Relaxed structures: Co2PtNiSi4

The amount of Al in Co2PtNiSi4 was varied, by putting it in place of one Si atom (site 1 of 4) in cells of 32, 16 and 8 atoms. In each cell the atoms and the lattice relaxed.

Co2PtNiSi4 (Pm), relaxed in LDA (GPAW):
{"group": "Pm", "cell": {"a": 5.113, "b": 3.306, "c": 5.763, "beta": 90.4}, "sites": [["Co", "1b", 0.4895, 0.5, 0.6981], ["Co", "1b", 0.9949, 0.5, 0.8004], ["Ni", "1a", 0.5019, 0, 0.3113], ["Pt", "1a", 0.0018, 0, 0.1919], ["Si", "1a", 0.1879, 0, 0.5959], ["Si", "1a", 0.6835, 0, 0.8954], ["Si", "1b", 0.3323, 0.5, 0.0658], ["Si", "1b", 0.8083, 0.5, 0.4413]]}

Al substituting for Si (site 1 of 4) in Co2PtNiSi4 (Pm), 6.25% Al, relaxed in r2SCAN (VASP):
32
Lattice="-5.1624 0 5.8675 5.1997 0 5.9024 -5.1811 6.5927 -0.0175" pbc="T T T"
Co -2.615 1.648 1.736
Co -2.626 4.958 1.757
Si 0.967 0.003 2.41
Si -4.207 3.285 2.39
Si -6.153 4.931 3.236
Si -0.981 1.648 3.275
Ni -7.755 6.581 4.033
Ni -2.574 3.308 4.051
Ni -2.592 6.532 4.073
Pt 0.013 3.319 4.741
Pt -5.169 6.57 4.723
Pt -5.144 3.356 4.756
Si -3.482 1.648 5.483
Si 1.75 1.648 5.485
Si -8.616 4.948 5.518
Si -3.435 4.941 5.535
Si -6.811 3.303 6.436
Si -1.608 0.025 6.477
Si -1.608 3.272 6.477
Si -1.63 6.587 6.453
Co 0.04 1.648 7.025
Co -5.188 1.648 7.059
Co 0.006 4.938 7.085
Co -5.175 4.951 7.067
Co -2.65 1.648 7.592
Co -2.607 4.931 7.642
Si 0.993 0.012 8.293
Si -4.196 3.294 8.277
Si -6.135 4.958 9.121
Al -0.958 1.648 9.182
Ni -2.573 3.358 9.958
Pt -5.126 6.533 10.641

Al substituting for Si (site 1 of 4) in Co2PtNiSi4 (Pm), 6.25% Al, relaxed in PBEsol (VASP):
32
Lattice="-5.1645 0 5.8426 5.2075 0 5.8824 -5.186 6.5537 -0.0199" pbc="T T T"
Co -2.626 1.638 1.741
Co -2.638 4.927 1.763
Si 0.971 0.002 2.396
Si -4.205 3.264 2.376
Si -6.162 4.902 3.222
Si -0.987 1.638 3.265
Ni -2.568 3.291 4.027
Ni -7.754 6.54 4.007
Ni -2.589 6.487 4.048
Pt -5.14 3.336 4.741
Pt 0.019 3.299 4.727
Pt -5.167 6.531 4.707
Si -3.479 1.638 5.454
Si 1.756 1.638 5.457
Si -8.62 4.918 5.491
Si -3.434 4.912 5.511
Si -6.806 3.284 6.419
Si -1.62 6.547 6.439
Si -1.599 0.023 6.461
Si -1.599 3.254 6.461
Co -5.197 1.638 7.014
Co 0.038 1.638 6.984
Co -5.183 4.924 7.024
Co 0.003 4.907 7.043
Co -2.66 1.638 7.574
Co -2.616 4.903 7.626
Si -4.193 3.275 8.239
Si 1.002 0.012 8.259
Al -0.964 1.638 9.148
Si -6.14 4.928 9.084
Ni -2.568 3.344 9.91
Pt -5.119 6.495 10.603

Al substituting for Si (site 1 of 4) in Co2PtNiSi4 (Pm), 12.5% Al, relaxed in r2SCAN (VASP):
16
Lattice="-5.2052 3.2654 -0.0194 5.2052 3.2654 0.0194 -0.0207 -3.2654 -5.9375" pbc="T T T"
Si -1.656 0.039 -5.362
Si 3.549 -0.039 -5.342
Co 0.01 1.633 -4.752
Co -0.049 -1.633 -4.743
Co -2.706 1.633 -4.204
Co 2.565 1.633 -4.185
Si 0.951 0.01 -3.488
Si 0.951 3.255 -3.488
Si 4.201 1.633 -2.669
Al -1.011 1.633 -2.596
Ni 2.581 3.168 -1.814
Ni -2.624 3.363 -1.833
Pt 0.014 -0.092 -1.128
Pt 0.014 3.358 -1.128
Si 1.799 4.898 -0.382
Si 1.654 1.633 -0.346

Al substituting for Si (site 1 of 4) in Co2PtNiSi4 (Pm), 12.5% Al, relaxed in PBEsol (VASP):
16
Lattice="-5.2073 3.2508 -0.0202 5.2073 3.2508 0.0202 -0.0218 -3.2508 -5.9139" pbc="T T T"
Si -1.649 0.041 -5.33
Si 3.558 -0.041 -5.31
Co -0.06 -1.625 -4.741
Co 0.006 1.625 -4.746
Co -2.719 1.625 -4.173
Co 2.555 1.625 -4.157
Si 0.955 0.011 -3.478
Si 0.955 3.24 -3.478
Si 4.198 1.625 -2.659
Al -1.019 1.625 -2.581
Ni 2.586 3.146 -1.812
Ni -2.621 3.356 -1.833
Pt 0.02 -0.096 -1.121
Pt 0.02 3.347 -1.121
Si 1.804 4.876 -0.387
Si 1.652 1.625 -0.346

Al substituting for Si (site 1 of 4) in Co2PtNiSi4 (Pm), 25% Al, relaxed in r2SCAN (VASP):
8
Lattice="0 -3.18 0 -5.278 0 -0.0166 -0.0174 0 -6.062" pbc="T T T"
Si -1.652 0 -5.501
Co -5.273 -1.59 -4.879
Co -2.718 -1.59 -4.322
Si -4.311 0 -3.542
Al -1.029 -1.59 -2.727
Ni -2.689 0 -1.838
Pt -5.257 0 -1.156
Si -3.531 -1.59 -0.366

Al substituting for Si (site 1 of 4) in Co2PtNiSi4 (Pm), 25% Al, relaxed in PBEsol (VASP):
8
Lattice="0 -3.1628 0 -5.2869 0 -0.0186 -0.0198 0 -6.0372" pbc="T T T"
Si -1.651 0 -5.473
Co -5.291 -1.581 -4.875
Co -2.735 -1.581 -4.291
Si -4.312 0 -3.532
Al -1.039 -1.581 -2.717
Ni -2.69 0 -1.838
Pt -5.259 0 -1.15
Si -3.537 -1.581 -0.367

Al substituting for Si (site 1 of 4) in Co2PtNiSi4 (Pm), 25% Al, relaxed in LDA (GPAW):
8
Lattice="0 -3.1569 0 -5.2428 0 -0.0207 -0.0223 0 -5.9858" pbc="T T T"
Si -1.637 0 -5.417
Co -5.249 -1.578 -4.835
Co -2.713 -1.578 -4.256
Si -4.273 0 -3.508
Al -1.038 -1.578 -2.688
Ni -2.67 0 -1.826
Pt -5.218 0 -1.144
Si -3.504 -1.578 -0.374
